Relaxed structures: BaCdSbF

Films of BaCdSbF with (100) faces were cut to different thicknesses. Each has the bulk's composition, and bare surfaces. Indices refer to the conventional cell of the ordered crystal (P4/nmm). The in-plane lattice was held at the bulk's, and all atoms relaxed.

BaCdSbF (P4/nmm), relaxed in PBE (GPAW):
{"group": "P4/nmm", "origin": 2, "cell": {"a": 4.637, "c": 9.942}, "sites": [["Ba", "2c", 0.25, 0.25, 0.6419], ["Cd", "2a", 0.25, 0.75, 0], ["F", "2b", 0.25, 0.75, 0.5], ["Sb", "2c", 0.25, 0.25, 0.1844]]}

The (100) surface of BaCdSbF (P4/nmm), 4.6 Å film, relaxed in PBE (GPAW) (doubtful):
8
Lattice="4.6367 0 0 0 9.942 0 0 0 15.318" pbc="T T F"
Sb 0 1.367 5.965
Cd 2.318 9.832 6.639
F 2.318 5.554 6.796
Ba 0 6.656 7.334
Ba 2.318 3.286 7.984
F 0 4.388 8.521
Cd 0 0.11 8.679
Sb 2.318 8.575 9.353

The (100) surface of BaCdSbF (P4/nmm), 7.0 Å film, relaxed in PBE (GPAW) (doubtful):
12
Lattice="4.6367 0 0 0 9.942 0 0 0 17.636" pbc="T T F"
Sb 0 1.645 6.206
Cd 2.318 0.178 6.661
F 2.318 5.167 6.705
Ba 0 6.275 6.721
Cd 0 0.235 8.818
Ba 2.318 3.379 8.818
F 0 4.796 8.818
Sb 2.318 8.077 8.818
F 2.318 5.167 10.93
Ba 0 6.275 10.915
Cd 2.318 0.178 10.975
Sb 0 1.645 11.43

The (100) surface of BaCdSbF (P4/nmm), 9.3 Å film, relaxed in PBE (GPAW) (doubtful):
16
Lattice="4.6367 0 0 0 9.942 0 0 0 19.9539" pbc="T T F"
Sb 0 1.785 6.333
Cd 2.318 0.263 6.62
F 2.318 5.203 6.688
Ba 0 6.287 6.756
Sb 2.318 8.141 8.736
Cd 0 0.12 8.78
Ba 2.318 3.475 8.788
F 0 4.923 8.889
F 2.318 5.019 11.064
Sb 0 1.801 11.218
Ba 0 6.467 11.166
Cd 2.318 9.822 11.174
Ba 2.318 3.655 13.198
F 0 4.739 13.266
Cd 0 9.679 13.334
Sb 2.318 8.157 13.62
